Relaxed structures: BaPd6Si4

In BaPd6Si4, one Si atom in 12 (8-fold site) was replaced by Ga, As or In. All runs used one cell of 33 atoms, in which the atoms and the lattice relaxed.

BaPd6Si4 (P-6m2), relaxed in PBEsol (our DFT code):
{"group": "P-6m2", "cell": {"a": 7.071, "c": 4.03}, "sites": [["Ba", "1a", 0, 0, 0], ["Pd", "3j", 0.5333, 0.0666, 0], ["Pd", "3k", 0.2029, 0.4057, 0.5], ["Si", "1c", "1/3", "2/3", 0], ["Si", "3k", 0.4114, 0.2057, 0.5]]}

BaPd6Si4 (P-6m2), relaxed in BEEF-vdW (VASP):
{"group": "P-6m2", "cell": {"a": 7.167, "c": 4.155}, "sites": [["Ba", "1a", 0, 0, 0], ["Pd", "3j", 0.0653, 0.5327, 0], ["Pd", "3k", 0.4045, 0.2023, 0.5], ["Si", "1e", "2/3", "1/3", 0], ["Si", "3k", 0.2096, 0.4192, 0.5]]}

BaPd6Si4 (P-6m2), relaxed in HSE06 (our DFT code):
{"group": "P-6m2", "cell": {"a": 7.08, "c": 4.095}, "sites": [["Ba", "1a", 0, 0, 0], ["Pd", "3j", 0.0656, 0.5328, 0], ["Pd", "3k", 0.4053, 0.2027, 0.5], ["Si", "1e", "2/3", "1/3", 0], ["Si", "3k", 0.2085, 0.4171, 0.5]]}

Ga substituting for Si (8-fold site) in BaPd6Si4 (P-6m2), 1 in 12, relaxed in r2SCAN (our DFT code):
33
Lattice="-3.5636 6.1658 4.0871 -3.5577 -6.162 4.0866 7.1216 -0.0033 4.0871" pbc="T T T"
Pd 1.43 -3.245 4.05
Ba -3.555 -6.158 4.084
Pd -1.422 -3.273 4.089
Ba -0.006 0.004 4.087
Pd 3.526 0.385 4.124
Pd -2.131 2.882 4.088
Pd 2.124 2.869 4.085
Si 0.003 4.113 4.093
Si -1.353 -4.861 6.132
Ga 1.363 -4.895 6.13
Pd -3.568 -3.652 6.129
Pd 3.637 -3.633 6.129
Si -0.025 -2.559 6.129
Pd 2.162 -1.278 6.141
Pd -4.957 -1.246 6.13
Pd -2.178 -1.246 6.131
Pd 4.966 -1.23 6.129
Si -4.885 1.293 6.124
Si -2.234 1.287 6.14
Si 2.22 1.272 6.135
Si 4.89 1.288 6.121
Pd -0.015 2.48 6.132
Si -3.555 3.608 6.126
Si 3.56 3.581 6.137
Pd 1.401 4.833 6.133
Pd -1.376 4.932 6.12
Pd -3.591 0.4 8.138
Pd 1.422 -3.255 8.209
Si 3.561 -2.062 8.168
Ba -0.002 -0.004 8.177
Pd 3.561 0.401 8.173
Pd 2.144 2.871 8.174
Si 0.008 4.104 8.174

Ga substituting for Si (8-fold site) in BaPd6Si4 (P-6m2), 1 in 12, relaxed in PBEsol (our DFT code):
33
Lattice="-3.5509 6.1533 4.0098 -3.5534 -6.1546 4.0096 7.1043 0.0015 4.0098" pbc="T T T"
Pd -1.414 -3.274 4.016
Pd 1.418 -3.243 3.976
Ba -0.007 0.004 4.01
Pd -3.55 0.409 4.009
Pd 3.517 0.394 4.043
Pd -2.129 2.87 4.011
Pd 2.128 2.862 4.003
Si 0.004 4.103 4.013
Si -1.386 -4.886 6.014
Ga 1.382 -4.901 6.015
Pd -3.559 -3.653 6.011
Pd 3.618 -3.623 6.015
Si -0.014 -2.511 6.015
Pd 2.157 -1.265 6.024
Pd -4.944 -1.249 6.015
Pd -2.169 -1.246 6.018
Pd 4.955 -1.227 6.013
Si -4.908 1.265 6.01
Si -2.191 1.26 6.025
Si 2.177 1.252 6.019
Si 4.918 1.269 6.005
Pd -0.011 2.476 6.017
Si -3.546 3.642 6.01
Si 3.555 3.619 6.019
Pd 1.395 4.832 6.015
Pd -1.376 4.918 6.005
Si 3.553 -2.053 8.016
Ba -0.001 -0.002 8.027
Pd -3.584 0.401 7.987
Pd 2.146 2.864 8.019
Si 0.008 4.099 8.019
Pd 1.412 -3.25 8.052
Ba 0.001 0.002 12.022

Ga substituting for Si (8-fold site) in BaPd6Si4 (P-6m2), 1 in 12, relaxed in BEEF-vdW (VASP):
33
Lattice="-3.6044 6.2287 4.1519 -3.5911 -6.22 4.1503 7.1965 -0.0072 4.1519" pbc="T T T"
Pd -1.437 -3.301 4.149
Pd 1.447 -3.275 4.111
Ba -3.581 -6.218 4.153
Ba -0.005 0.004 4.151
Pd 3.56 0.386 4.192
Pd -2.154 2.912 4.154
Pd 2.141 2.896 4.154
Si 0 4.154 4.159
Si -1.358 -4.891 6.23
Ga 1.382 -4.944 6.227
Pd -3.606 -3.693 6.226
Pd 3.685 -3.679 6.223
Si -0.034 -2.598 6.223
Pd 2.177 -1.29 6.237
Pd -5.018 -1.249 6.227
Pd -2.195 -1.25 6.228
Pd 5.028 -1.237 6.224
Si -4.923 1.314 6.218
Si -2.27 1.308 6.237
Si 2.254 1.29 6.233
Si 4.929 1.306 6.218
Pd -0.018 2.494 6.23
Si -3.594 3.633 6.222
Si 3.597 3.601 6.237
Pd 1.424 4.878 6.231
Pd -1.398 4.989 6.218
Pd 1.437 -3.285 8.339
Si 3.599 -2.084 8.296
Ba 0.003 -0.009 8.3
Pd -3.632 0.408 8.266
Pd 3.599 0.403 8.3
Pd 2.166 2.898 8.303
Si 0.008 4.144 8.303

Ga substituting for Si (8-fold site) in BaPd6Si4 (P-6m2), 1 in 12, relaxed in HSE06 (our DFT code):
33
Lattice="-3.5609 6.149 4.0954 -3.5447 -6.1397 4.0954 7.1056 -0.0093 4.0954" pbc="T T T"
Ba -3.537 -6.136 4.096
Pd -1.419 -3.26 4.094
Ba -0.006 0.004 4.095
Pd 3.517 0.378 4.138
Pd -2.129 2.874 4.098
Pd 2.114 2.858 4.096
Ga 1.36 -4.879 6.143
Si -1.351 -4.835 6.147
Pd -3.561 -3.641 6.144
Pd 3.637 -3.63 6.139
Si -0.033 -2.552 6.139
Pd -4.952 -1.234 6.143
Pd -2.172 -1.236 6.143
Pd 4.963 -1.227 6.141
Si -4.872 1.294 6.134
Si 2.215 1.263 6.148
Si 4.878 1.28 6.132
Pd -0.016 2.464 6.145
Si -3.547 3.6 6.138
Pd 1.402 4.814 6.148
Pd -1.376 4.923 6.131
Pd 2.154 -1.279 6.155
Si -2.23 1.284 6.154
Si 3.548 3.563 6.152
Pd -2.13 2.914 8.148
Pd 1.419 -3.246 8.231
Si 3.553 -2.061 8.183
Si -3.544 -2.037 8.199
Ba 0 -0.009 8.191
Pd -3.585 0.403 8.151
Pd 3.553 0.397 8.188
Pd 2.14 2.858 8.191
Si 0.007 4.089 8.191

As substituting for Si (8-fold site) in BaPd6Si4 (P-6m2), 1 in 12, relaxed in r2SCAN (our DFT code):
33
Lattice="-3.5459 6.1699 4.0884 -3.5722 -6.1872 4.0917 7.1163 0.0142 4.0884" pbc="T T T"
Pd -1.433 -3.282 4.135
Si 3.55 -2.051 4.09
Ba 0.002 -0.003 4.09
Ba 7.104 0.015 4.088
Pd -3.559 0.395 4.094
Pd 3.525 0.41 4.143
Pd -2.123 2.883 4.085
Si -0.003 4.122 4.088
Si -1.375 -4.912 6.134
As 1.409 -4.94 6.135
Pd -3.579 -3.675 6.135
Pd 3.645 -3.63 6.139
Si -0.007 -2.543 6.137
Pd -4.963 -1.261 6.135
Pd -2.181 -1.252 6.136
Pd 2.157 -1.278 6.145
Pd 4.947 -1.227 6.135
Si -4.878 1.278 6.138
Si -2.222 1.286 6.12
Si 2.215 1.283 6.132
Si 4.89 1.294 6.148
Pd -0.012 2.497 6.132
Si -3.551 3.608 6.135
Si 3.569 3.597 6.129
Pd 1.419 4.826 6.129
Pd -1.362 4.939 6.122
Pd -1.447 -3.307 8.136
Pd -3.598 0.398 8.122
Pd -2.14 2.91 8.124
Pd 1.399 -3.259 8.237
Si 3.544 -2.046 8.179
Ba -0.008 0.008 8.18
Pd 2.151 2.879 8.178

As substituting for Si (8-fold site) in BaPd6Si4 (P-6m2), 1 in 12, relaxed in PBEsol (our DFT code):
33
Lattice="-3.5412 6.1521 4.0173 -3.5578 -6.1623 4.0183 7.0984 0.0092 4.0173" pbc="T T T"
Si 3.544 -2.046 4.018
Ba 0.003 -0.002 4.018
Ba 7.089 0.01 4.02
Pd -3.549 0.403 4.02
Pd -2.124 2.871 4.015
Si -0.003 4.109 4.016
Pd -1.422 -3.274 4.052
Pd 3.521 0.415 4.063
Si -1.398 -4.91 6.026
As 1.438 -4.939 6.027
Pd -3.564 -3.661 6.027
Pd 3.623 -3.623 6.028
Si -0.004 -2.497 6.027
Pd -4.948 -1.252 6.027
Pd 2.153 -1.266 6.034
Pd -2.17 -1.246 6.027
Pd 4.936 -1.228 6.027
Si -4.902 1.257 6.028
Si -2.184 1.262 6.014
Si 2.176 1.26 6.025
Si 4.913 1.269 6.039
Pd -0.01 2.49 6.025
Si -3.545 3.637 6.028
Si 3.558 3.625 6.025
Pd 1.408 4.826 6.025
Pd -1.369 4.92 6.018
Pd -1.434 -3.294 8.001
Si 3.538 -2.043 8.037
Ba -0.006 0.007 8.032
Pd -3.582 0.409 7.989
Pd -2.14 2.895 7.99
Pd 2.148 2.867 8.035
Pd 1.395 -3.256 8.082

As substituting for Si (8-fold site) in BaPd6Si4 (P-6m2), 1 in 12, relaxed in BEEF-vdW (VASP):
33
Lattice="-3.581 6.231 4.1516 -3.6074 -6.2482 4.1547 7.1867 0.0142 4.1516" pbc="T T T"
Pd -2.143 2.911 4.149
Pd -1.446 -3.314 4.197
Si 3.587 -2.072 4.153
Ba 0.001 -0.002 4.153
Ba 7.177 0.013 4.152
Pd -3.594 0.398 4.156
Pd 3.559 0.409 4.204
Si -0.002 4.161 4.151
Si -1.38 -4.955 6.229
As 1.409 -4.98 6.23
Pd -3.615 -3.72 6.229
Pd 3.681 -3.672 6.235
Si -0.008 -2.577 6.231
Pd -5.021 -1.268 6.23
Pd -2.194 -1.26 6.231
Pd 2.17 -1.283 6.241
Pd 5.006 -1.232 6.23
Si -4.916 1.297 6.232
Si -2.257 1.304 6.217
Si 2.248 1.304 6.227
Si 4.927 1.315 6.24
Pd -0.012 2.51 6.226
Si -3.587 3.63 6.23
Si 3.604 3.621 6.225
Pd 1.438 4.877 6.222
Pd -1.386 4.991 6.216
Pd -1.461 -3.341 8.263
Si 3.581 -2.066 8.306
Ba -0.005 0.007 8.305
Pd -3.633 0.398 8.252
Pd -2.157 2.943 8.253
Pd 2.17 2.909 8.304
Pd 1.417 -3.289 8.359

As substituting for Si (8-fold site) in BaPd6Si4 (P-6m2), 1 in 12, relaxed in HSE06 (our DFT code):
33
Lattice="-3.5291 6.1537 4.0873 -3.5675 -6.1791 4.0921 7.0938 0.0206 4.0873" pbc="T T T"
Pd -1.431 -3.277 4.14
Si 3.536 -2.044 4.089
Ba 0.004 -0.004 4.089
Ba 7.079 0.019 4.084
Pd -3.546 0.39 4.097
Pd 3.519 0.414 4.138
Pd -2.113 2.873 4.08
Si -0.002 4.113 4.087
Si -1.372 -4.915 6.132
As 1.387 -4.922 6.135
Pd -3.57 -3.677 6.133
Pd 3.62 -3.624 6.139
Si 0.001 -2.536 6.138
Pd -4.953 -1.262 6.135
Pd -2.169 -1.252 6.137
Pd 2.146 -1.267 6.145
Pd 4.932 -1.22 6.133
Si -4.865 1.273 6.142
Si -2.209 1.281 6.117
Si 2.208 1.283 6.129
Si 4.878 1.29 6.148
Pd -0.008 2.489 6.132
Si -3.538 3.597 6.136
Si 3.557 3.594 6.123
Pd 1.418 4.827 6.126
Pd -1.361 4.926 6.12
Pd -1.447 -3.305 8.13
Pd -3.582 0.395 8.123
Pd -2.13 2.895 8.127
Pd 1.392 -3.257 8.234
Si 3.529 -2.037 8.178
Ba -0.008 0.01 8.181
Pd 2.149 2.874 8.176

In substituting for Si (8-fold site) in BaPd6Si4 (P-6m2), 1 in 12, relaxed in r2SCAN (our DFT code):
33
Lattice="-3.5946 6.1971 4.1128 -3.5649 -6.1746 4.1045 7.1641 -0.0145 4.1128" pbc="T T T"
Pd -1.417 -3.266 4.119
Ba -0.01 0.01 4.11
Pd -2.14 2.902 4.117
Pd 2.123 2.866 4.101
Si 0.002 4.135 4.129
Ba -3.564 6.19 4.131
Pd 3.505 0.361 4.228
Si -4.905 1.306 6.137
In 1.394 -4.918 6.162
Si -1.414 -4.846 6.169
Pd -3.595 -3.643 6.168
Pd 3.765 -3.621 6.155
Si -0.072 -2.522 6.156
Pd 2.17 -1.328 6.182
Pd -4.984 -1.235 6.162
Pd -2.205 -1.234 6.157
Pd 5.009 -1.216 6.17
Si -2.247 1.298 6.168
Si 2.221 1.271 6.18
Si 4.92 1.288 6.165
Pd -0.034 2.473 6.163
Si -3.582 3.643 6.153
Si 3.584 3.585 6.196
Pd 1.427 4.753 6.178
Pd -1.356 4.987 6.151
Pd -3.65 0.408 8.11
Pd -2.152 2.987 8.105
Si 3.588 -2.078 8.204
Ba 0.024 -0.017 8.202
Pd 3.584 0.393 8.216
Pd 2.179 2.867 8.223
Si 0.022 4.112 8.223
Pd 1.424 -3.227 8.328

In substituting for Si (8-fold site) in BaPd6Si4 (P-6m2), 1 in 12, relaxed in PBEsol (our DFT code):
33
Lattice="-3.5747 6.1858 4.0274 -3.5668 -6.1779 4.0222 7.1444 -0.0029 4.0274" pbc="T T T"
Pd -1.411 -3.276 4.044
Ba -0.013 0.01 4.026
Pd -3.566 0.408 4.02
Pd -2.134 2.888 4.031
Pd 2.134 2.863 4.007
Si 0.007 4.122 4.036
Ba -3.548 6.176 4.037
Pd 3.49 0.374 4.131
Si -1.441 -4.898 6.039
In 1.397 -4.923 6.037
Pd -3.583 -3.655 6.039
Pd 3.732 -3.606 6.035
Si -0.044 -2.478 6.034
Pd -4.968 -1.248 6.037
Pd -2.191 -1.244 6.035
Pd 4.994 -1.212 6.041
Si -4.927 1.276 6.016
Si -2.205 1.266 6.046
Si 4.947 1.277 6.033
Pd -0.026 2.47 6.038
Si -3.571 3.677 6.025
Pd 1.416 4.76 6.044
Pd -1.363 4.962 6.023
Pd 2.168 -1.3 6.056
Si 2.176 1.254 6.054
Si 3.578 3.63 6.063
Pd -2.151 2.98 7.948
Si 3.58 -2.066 8.043
Ba 0.024 -0.015 8.042
Pd -3.648 0.396 7.953
Pd 1.412 -3.216 8.148
Pd 2.178 2.867 8.053
Si 0.022 4.112 8.053

In substituting for Si (8-fold site) in BaPd6Si4 (P-6m2), 1 in 12, relaxed in BEEF-vdW (VASP):
33
Lattice="-3.6386 6.2599 4.1796 -3.5971 -6.2303 4.1708 7.2406 -0.0212 4.1796" pbc="T T T"
Pd -1.431 -3.292 4.18
Ba -0.009 0.009 4.177
Pd -2.164 2.932 4.186
Pd 2.139 2.891 4.174
Si -0.001 4.175 4.198
Ba -3.6 6.251 4.203
Pd 3.539 0.36 4.298
Si -4.942 1.33 6.233
In 1.411 -4.965 6.262
Si -1.419 -4.874 6.27
Pd -3.635 -3.681 6.268
Pd 3.816 -3.668 6.253
Si -0.082 -2.558 6.254
Pd 2.186 -1.343 6.282
Pd -5.048 -1.236 6.262
Pd -2.223 -1.237 6.257
Pd 5.072 -1.224 6.269
Si -2.285 1.32 6.268
Si 2.256 1.288 6.282
Si 4.958 1.303 6.265
Pd -0.039 2.485 6.264
Si 3.621 3.599 6.3
Si -3.623 3.668 6.251
Pd 1.449 4.795 6.28
Pd -1.38 5.044 6.251
Pd -3.692 0.417 8.241
Pd -2.178 3.021 8.235
Si 3.628 -2.102 8.335
Ba 0.03 -0.023 8.33
Pd 3.622 0.393 8.347
Pd 2.2 2.893 8.356
Si 0.022 4.15 8.356
Pd 1.44 -3.257 8.462

In substituting for Si (8-fold site) in BaPd6Si4 (P-6m2), 1 in 12, relaxed in HSE06 (our DFT code):
33
Lattice="-3.5945 6.1776 4.1245 -3.5477 -6.1447 4.1153 7.1472 -0.0241 4.1245" pbc="T T T"
Pd -1.412 -3.246 4.124
Ba -0.007 0.008 4.121
Pd -2.137 2.893 4.13
Pd 2.109 2.852 4.118
Si 0.001 4.125 4.148
Ba -3.56 6.174 4.145
Pd 3.498 0.353 4.25
Si -4.889 1.312 6.148
In 1.384 -4.892 6.179
Si -1.411 -4.809 6.188
Pd -3.586 -3.625 6.19
Pd 3.766 -3.62 6.164
Si -0.085 -2.512 6.17
Pd 2.16 -1.334 6.203
Pd -4.98 -1.218 6.179
Pd -2.198 -1.221 6.168
Pd 5.007 -1.215 6.188
Si -2.242 1.297 6.184
Si 2.216 1.258 6.199
Si 4.907 1.275 6.183
Pd -0.035 2.455 6.179
Si -3.572 3.635 6.169
Si 3.569 3.56 6.219
Pd 1.427 4.732 6.203
Pd -1.355 4.98 6.164
Pd -3.641 0.417 8.121
Pd -2.147 2.977 8.117
Si 3.579 -2.081 8.219
Ba 0.023 -0.022 8.222
Pd 3.576 0.386 8.237
Pd 2.177 2.849 8.246
Si 0.022 4.093 8.246
Pd 1.422 -3.219 8.362
